Relaxed structures: MoPt2Si3

Biaxial strain was applied to MoPt2Si3 in the (001) plane. Positive strain is tensile. The atoms and the rest of the lattice relaxed, so that the only stress is the imposed one.

MoPt2Si3 (Pmc21), -1% biaxial strain in the (001) plane, relaxed in PBEsol:
{"group": "Pmc2_1", "cell": {"a": 3.453, "b": 9.053, "c": 5.505}, "sites": [["Mo", "2a", 0, 0.3949, 0.5011], ["Pt", "2a", 0, 0.286, 0.0018], ["Pt", "2b", 0.5, 0.0326, 0.9954], ["Si", "2a", 0, 0.1256, 0.6571], ["Si", "2b", 0.5, 0.222, 0.3175], ["Si", "2b", 0.5, 0.4357, 0.8259]]}

MoPt2Si3 (Pmc21), +1% biaxial strain in the (001) plane, relaxed in PBEsol:
{"group": "Pmc2_1", "cell": {"a": 3.523, "b": 9.236, "c": 5.432}, "sites": [["Mo", "2a", 0, 0.3953, 0.5003], ["Pt", "2a", 0, 0.2864, 0.0005], ["Pt", "2b", 0.5, 0.0312, 0.9972], ["Si", "2a", 0, 0.1253, 0.6562], ["Si", "2b", 0.5, 0.223, 0.3153], ["Si", "2b", 0.5, 0.4349, 0.8291]]}

MoPt2Si3 (Pmc21), +2% biaxial strain in the (001) plane, relaxed in PBEsol:
{"group": "Pmc2_1", "cell": {"a": 3.558, "b": 9.328, "c": 5.4}, "sites": [["Mo", "2a", 0, 0.3956, 0.4999], ["Pt", "2a", 0, 0.2867, 0], ["Pt", "2b", 0.5, 0.0304, 0.9984], ["Si", "2a", 0, 0.1251, 0.6561], ["Si", "2b", 0.5, 0.2235, 0.3141], ["Si", "2b", 0.5, 0.4346, 0.8303]]}

MoPt2Si3 (Pmc21), +2% biaxial strain in the (001) plane, other dimensions held, relaxed in PBEsol:
{"group": "Pmc2_1", "cell": {"a": 3.558, "b": 9.328, "c": 5.466}, "sites": [["Mo", "2a", 0, 0.3954, 0.4995], ["Pt", "2a", 0, 0.2865, 0.9992], ["Pt", "2b", 0.5, 0.0299, 0.0007], ["Si", "2a", 0, 0.1254, 0.6568], ["Si", "2b", 0.5, 0.2234, 0.3134], ["Si", "2b", 0.5, 0.4345, 0.8292]]}
